Sr2BiPO6 (Cmc21)

This crystal was built from Ca2BiAsO6 (Cmc21) by replacing As by P, then replacing Ca by Sr.

How was it computed?
HSE06: hybrid DFT (VASP), gave the structure
r2SCAN: meta-GGA DFT (VASP), relaxed for itself
MACE-MPA-0: machine-learned potential, relaxed for itself

Computing times, on virtual CPUs of a shared Intel Xeon server
Method | k-points | One run
HSE06 (VASP) | 2×2×3 | 5.4 min on 16 CPUs
r2SCAN (VASP) | 3×3×4 | 6.1 min on 2 CPUs
mBJ (VASP) | 3×3×4 | 7.4 min on 2 CPUs
MACE-MPA-0 | n/a | under 1 s on 1 CPU
One run is the wall time to compute the 20-atom cell from scratch, at fixed geometry with those k-points, plus any analysis of its bands, orbitals and charges, which differs between methods. Semilocal runs correct the energies, forces and stresses of HSE06 (VASP) for a coarse k-mesh, and a single run's time leaves them out.

Spin-orbit coupling is left out of the properties listed below, though the crystal holds Bi. The formation energy's elemental references include orthorhombic P. The HSE06 k-mesh is coarse, which can put its gap about 0.05 eV off.

Where are the atoms?
data_Sr2BiPO6
_symmetry_space_group_name_H-M 'Cmc21'
_symmetry_Int_Tables_number 36
_cell_length_a 9.311
_cell_length_b 12.307
_cell_length_c 5.623
_cell_angle_alpha 90
_cell_angle_beta 90
_cell_angle_gamma 90
loop_
_atom_site_label
_atom_site_fract_x
_atom_site_fract_y
_atom_site_fract_z
O1 0 0.0672 0.6634
O2 0 0.1767 0.2763
O3 0.1431 0.4974 0.2462
O4 0.364 0.2595 0.1392
Sr1 0.3026 0.3867 0.4993
P1 0 0.1818 0.5486
Bi1 0 0.5835 0.4863

What does the calculation predict?
Property | Method and value
Band gap (eV) | HSE06 gives 4.43, r2SCAN gives 3.67
Formation energy (eV/atom) | HSE06 gives −2.600, r2SCAN gives −2.726, MACE-MPA-0 gives −2.661
Volume per atom (Å³) | HSE06 gives 16.11, r2SCAN gives 15.92, MACE-MPA-0 gives 16.58
Bulk modulus (GPa) | MACE-MPA-0 gives 51
Harmonic-mean electron mass (m_e) | HSE06 gives 0.901, r2SCAN gives 0.915

In HSE06 the gap is nearly direct; the valence edge is mainly O p.

What is known of its stability?
At 0 K, MACE-MPA-0 finds no imaginary vibration in a supercell of 40 atoms.